Relaxed structures: SiGe5N8

One point defect at a time was put into SiGe5N8: Si-on-Ge antisite (site 4 of 5); Si-on-Ge antisite (site 5 of 5). The perfect cell has 28 atoms. Its lattice was held, and the atoms relaxed.

A neutral Si-on-Ge antisite (site 4 of 5) in SiGe5N8 (Pm), 28-atom cell, relaxed in PBEsol (VASP):
28
Lattice="6.1048 0 0 0 3.9698 -6.9086 0 7.9833 0" pbc="T T T"
N 2.289 9.423 -6.713
N 5.342 9.383 -6.72
Ge 0.765 9.377 -5.72
Ge 3.814 9.377 -5.72
Si 0.778 6.296 -5.307
Si 3.8 6.296 -5.307
N 5.342 5.491 -4.895
N 2.289 5.476 -4.826
N 0.761 2.887 -4.636
N 3.817 2.887 -4.636
N 0.773 7.906 -4.624
N 3.806 7.906 -4.624
Ge 2.289 3.746 -4.095
Ge 5.342 3.774 -4.137
Ge 0.774 8.239 -2.811
Ge 3.804 8.239 -2.811
N 5.342 3.993 -2.312
N 5.342 9.08 -2.271
N 2.289 3.908 -2.249
N 2.289 9.129 -2.235
N 0.775 6.544 -2.097
N 3.804 6.544 -2.097
Ge 2.289 5.637 -1.624
Ge 5.342 5.683 -1.629
Si 2.289 2.54 -1.158
Ge 5.342 2.567 -1.148
N 0.831 2.507 -0.157
N 3.747 2.507 -0.157

A neutral Si-on-Ge antisite (site 5 of 5) in SiGe5N8 (Pm), 28-atom cell, relaxed in PBEsol (VASP):
28
Lattice="6.1048 0 0 0 3.9698 -6.9086 0 7.9833 0" pbc="T T T"
N 2.289 9.361 -6.742
N 5.342 9.444 -6.69
Ge 0.779 9.397 -5.71
Ge 3.799 9.397 -5.71
Si 0.773 6.281 -5.275
Si 3.806 6.281 -5.275
N 2.289 5.426 -4.815
N 5.342 5.482 -4.844
N 0.831 2.934 -4.632
N 3.748 2.934 -4.632
N 0.773 7.904 -4.63
N 3.805 7.904 -4.63
Si 2.289 3.777 -4.129
Ge 5.342 3.756 -4.114
Ge 0.765 8.224 -2.823
Ge 3.813 8.224 -2.823
N 2.289 3.969 -2.389
N 5.342 3.974 -2.282
N 2.289 9.078 -2.285
N 5.342 9.099 -2.313
N 0.761 6.545 -2.09
N 3.818 6.545 -2.09
Ge 2.289 5.651 -1.656
Ge 5.342 5.671 -1.608
Ge 2.289 2.567 -1.173
Ge 5.342 2.541 -1.133
N 0.774 2.489 -0.114
N 3.804 2.489 -0.114
